Relaxed structures: In3Ga3PAs5

One point defect at a time was put into In3Ga3PAs5: Ga-on-In antisite (site 1 of 3); In vacancy (site 3 of 3); As interstitial. The perfect cell has 36 atoms. Its lattice was held, and the atoms relaxed.

A neutral Ga-on-In antisite (site 1 of 3) in In3Ga3PAs5 (P3m1), 36-atom cell, relaxed in PBE (VASP):
{"group": "P31m", "cell": {"a": 7.244, "c": 20.735}, "sites": [["As", "1a", 0, 0, 0.2109], ["As", "1a", 0, 0, 0.5442], ["As", "1a", 0, 0, 0.874], ["As", "2b", "1/3", "2/3", 0.2127], ["As", "2b", "1/3", "2/3", 0.5379], ["As", "2b", "1/3", "2/3", 0.8712], ["As", "3c", 0, 0.6656, 0.0328], ["As", "3c", 0, 0.683, 0.712], ["Ga", "1a", 0, 0, 0.6672], ["Ga", "1a", 0, 0, 0.9951], ["Ga", "2b", "1/3", "2/3", 0.993], ["Ga", "3c", 0, 0.6692, 0.5009], ["Ga", "3c", 0, 0.6701, 0.833], ["In", "1a", 0, 0, 0.34], ["In", "2b", "1/3", "2/3", 0.3422], ["In", "2b", "1/3", "2/3", 0.6668], ["In", "3c", 0, 0.6652, 0.1625], ["P", "3c", 0, 0.6687, 0.3845]]}

A neutral In vacancy (site 3 of 3) in In3Ga3PAs5 (P3m1), 36-atom cell, relaxed in PBE (VASP):
{"group": "P31m", "cell": {"a": 7.244, "c": 20.735}, "sites": [["As", "1a", 0, 0, 0.0448], ["As", "1a", 0, 0, 0.7152], ["As", "2b", "1/3", "2/3", 0.0367], ["As", "2b", "1/3", "2/3", 0.7167], ["As", "3c", 0, 0.2739, 0.2051], ["As", "3c", 0, 0.3317, 0.8768], ["As", "3c", 0, 0.335, 0.5356], ["Ga", "1a", 0, 0, 0.4978], ["Ga", "1a", 0, 0, 0.8368], ["Ga", "2b", "1/3", "2/3", 0.4941], ["Ga", "2b", "1/3", "2/3", 0.8386], ["Ga", "3c", 0, 0.3253, 0.0005], ["In", "2b", "1/3", "2/3", 0.1684], ["In", "3c", 0, 0.3281, 0.3337], ["In", "3c", 0, 0.3347, 0.6655], ["P", "1a", 0, 0, 0.3829], ["P", "2b", "1/3", "2/3", 0.3777]]}

A neutral As interstitial in In3Ga3PAs5 (P3m1), 36-atom cell, relaxed in PBE (VASP):
37
Lattice="6.2732 3.6218 0 6.2732 -3.6218 0 0 0 -20.7355" pbc="T T T"
Ga 4.118 -2.228 -20.562
Ga 6.36 1.15 -20.579
As 1.868 0.032 -19.97
As 6.04 1.227 -18.089
As 10.286 1.24 -18.073
As 8.087 -2.424 -17.818
Ga 8.151 0.095 -17.331
Ga 3.998 -0.011 -17.217
Ga 12.28 -0.027 -17.143
As 8.246 -0.013 -14.835
As 4.077 -0.031 -14.75
As 12.384 -0.05 -14.682
In 8.249 -2.425 -13.816
In 6.175 1.147 -13.739
In 10.3 1.186 -13.737
As 8.341 -2.387 -11.154
As 6.244 1.209 -11.091
As 10.407 1.232 -11.088
Ga 6.262 -3.593 -10.397
Ga 4.14 0.032 -10.324
Ga 8.337 0.001 -10.331
P 6.307 -3.577 -8.01
P 4.177 0.046 -7.92
P 8.375 0.005 -7.944
In 4.214 -2.403 -7.166
In 6.303 1.27 -7.158
In 8.353 -2.387 -7.027
As 4.355 -2.424 -4.516
As 6.433 1.396 -4.505
As 8.442 -2.322 -4.341
In 4.377 0.039 -3.731
In 8.481 0.162 -3.485
In 6.384 -3.529 -3.258
As 4.768 -0.216 -1.11
As 8.493 0.197 -0.818
As 12.29 -0.113 -0.584
Ga 3.194 1.592 -0.509
